Relaxed structures: K2Au3

Films of K2Au3 with (100) faces were cut to different thicknesses. Each has the bulk's composition, and bare surfaces. The in-plane lattice was held at the bulk's, and all atoms relaxed.

K2Au3 (Immm), relaxed in PBEsol (VASP):
{"group": "Immm", "cell": {"a": 4.836, "b": 5.445, "c": 10.032}, "sites": [["Au", "2a", 0, 0, 0], ["Au", "4h", 0, 0.2465, 0.5], ["K", "4j", 0, 0.5, 0.1954]]}

The (100) surface of K2Au3 (Immm), 4.8 Å film, relaxed in PBEsol (VASP):
10
Lattice="10.0322 0 0 0 5.4448 0 0 0 15.4182" pbc="T T F"
K 2.939 0 5.991
K 7.093 0 5.991
Au 5.016 2.722 5.997
Au 0 1.379 6.981
Au 0 4.066 6.981
Au 5.016 1.343 8.437
Au 5.016 4.101 8.437
Au 0 0 9.422
K 2.077 2.722 9.427
K 7.955 2.722 9.427

The (100) surface of K2Au3 (Immm), 7.3 Å film, relaxed in PBEsol (VASP):
15
Lattice="10.0322 0 0 0 5.4448 0 0 0 17.8365" pbc="T T F"
K 3.049 0 6.179
K 6.983 0 6.179
Au 5.016 2.722 6.526
Au 0 1.403 6.628
Au 0 4.042 6.628
Au 0 0 8.918
Au 5.016 1.32 8.918
K 2.052 2.722 8.918
K 7.98 2.722 8.918
Au 5.016 4.124 8.918
Au 0 1.403 11.208
Au 0 4.042 11.208
Au 5.016 2.722 11.311
K 3.049 0 11.657
K 6.983 0 11.657

The (100) surface of K2Au3 (Immm), 9.7 Å film, relaxed in PBEsol (VASP):
20
Lattice="10.0322 0 0 0 5.4448 0 0 0 20.2547" pbc="T T F"
K 3.006 0 6.197
K 7.026 0 6.197
Au 5.016 2.722 6.547
Au 0 1.398 6.677
Au 0 4.047 6.677
Au 5.016 1.323 8.921
K 2.002 2.722 8.922
K 8.03 2.722 8.922
Au 5.016 4.122 8.921
Au 0 0 8.992
K 3.014 0 11.333
K 7.018 0 11.333
Au 0 1.4 11.333
Au 5.016 2.722 11.262
Au 0 4.045 11.333
Au 5.016 1.324 13.578
Au 5.016 4.12 13.578
Au 0 0 13.708
K 2.01 2.722 14.057
K 8.022 2.722 14.057
